Tetragonal ZrTi2MoGe2 from first principles

ZrTi2MoGe2 was derived from ZrTi2TaGe2 (P4mm) by replacing Ta by Mo.

r2SCAN: meta-GGA DFT (our DFT code), gave the structure
PBEsol: plane-wave DFT (our DFT code), relaxed for itself

Computing times, on virtual CPUs of a shared AMD EPYC server
Method | k-points | One run
r2SCAN (our DFT code) | 10×10×5 | 60 s on 1 CPU
PBEsol (our DFT code) | 10×10×5 | 35 s on 1 CPU
rSCAN (GPAW) | 10×10×5 | not given
HSE06 (our DFT code) | 8×8×4 | 50 s on 4 CPUs
HISS (our DFT code) | 8×8×4 | 50 s on 4 CPUs
One run is the wall time to compute the 6-atom cell from scratch, at fixed geometry with those k-points, plus any analysis of its bands, orbitals and charges, which differs between methods.

The plasma energy is the unscreened one, from the bands' slopes on the Fermi surface, which was sampled on a fine grid of its own, and not on the k-mesh. It is not the plasmon's energy, which is shifted by transitions between bands. Among metals that have been measured, Drude fits to optical data mostly come within 10% of such values for simple and noble metals. They are up to about 40% lower for transition metals and their compounds, and lower still for strongly correlated ones. The mean over directions is a root mean square, and can be far from the value in any one direction: here the values in the basal plane and along c differ by a factor of up to 1.7. The resistivity is only the part that phonons cause in a perfect, ordered crystal, by the Boltzmann equation with harmonic phonons and no thermal expansion. In tests, half of 74 compounds measured 1.1 to 2 times r2SCAN's value, or 1.2 to 2.1 times PBEsol's, in part from their defects. A quarter measured more, carbides often several times as much, and a few about a third less than was computed. The mean over directions is the inverse of the mean conductivity, and is near a polycrystal's value.

Tetragonal, P4mm (No. 99), with a = 3.677 Å, c = 7.386 Å
Ti 2c (0, 1/2, 0.373)
Ge 1a (0, 0, 0.632), 1b (1/2, 1/2, 0.109)
Zr 1a (0, 0, 0.000)
Mo 1b (1/2, 1/2, 0.732)

Property | Method and value
Formation energy (eV/atom) | r2SCAN gives −0.521, PBEsol gives −0.541
Volume per atom (Å³) | r2SCAN gives 16.65, PBEsol gives 16.23
Resistivity from phonons at 300 K (mean over directions), in μΩ cm | r2SCAN gives 27.5, PBEsol gives 27.1
Drude plasma energy (mean over directions), in eV | r2SCAN gives 3.71, PBEsol gives 3.68

It has no band gap in r2SCAN. It has none in HSE06 or HISS either.

At 0 K, r2SCAN finds no imaginary vibration in a supercell of 192 atoms.